Relaxed structures: IrCo3GeSi3

One point defect at a time was put into IrCo3GeSi3: Ir vacancy; Si-on-Ir antisite. The perfect cell has 32 atoms. Its lattice was held, and the atoms relaxed.

A neutral Ir vacancy in IrCo3GeSi3 (R3), 32-atom cell, relaxed in PBE (GPAW):
{"group": "R3", "cell": {"a": 12.907, "c": 8.007}, "sites": [["Co", "9b", 0.0087, 0.6299, 0.3866], ["Co", "9b", 0.0117, 0.1283, 0.3805], ["Co", "9b", 0.04, 0.2071, 0.722], ["Co", "9b", 0.1808, 0.4661, 0.7119], ["Ge", "3a", 0, 0, 0.1431], ["Ge", "9b", 0.0014, 0.5015, 0.1685], ["Ir", "9b", 0.1635, 0.3338, 0.1905], ["Si", "9b", 0.0473, 0.8576, 0.946], ["Si", "9b", 0.0573, 0.3508, 0.9376], ["Si", "9b", 0.1301, 0.108, 0.6127], ["Si", "9b", 0.1475, 0.7017, 0.9446]]}

A neutral Si-on-Ir antisite in IrCo3GeSi3 (R3), 32-atom cell, relaxed in PBE (GPAW):
{"group": "R3", "cell": {"a": 12.907, "c": 8.007}, "sites": [["Co", "9b", 0.0146, 0.1325, 0.3839], ["Co", "9b", 0.0177, 0.6349, 0.3892], ["Co", "9b", 0.0377, 0.1931, 0.7337], ["Co", "9b", 0.188, 0.4712, 0.7102], ["Ge", "3a", 0, 0, 0.1648], ["Ge", "9b", 0.0029, 0.4984, 0.1713], ["Ir", "9b", 0.0028, 0.4946, 0.8548], ["Si", "3a", 0, 0, 0.8403], ["Si", "9b", 0.0478, 0.8442, 0.9538], ["Si", "9b", 0.0584, 0.3476, 0.9304], ["Si", "9b", 0.1378, 0.1171, 0.5956], ["Si", "9b", 0.148, 0.7009, 0.942]]}
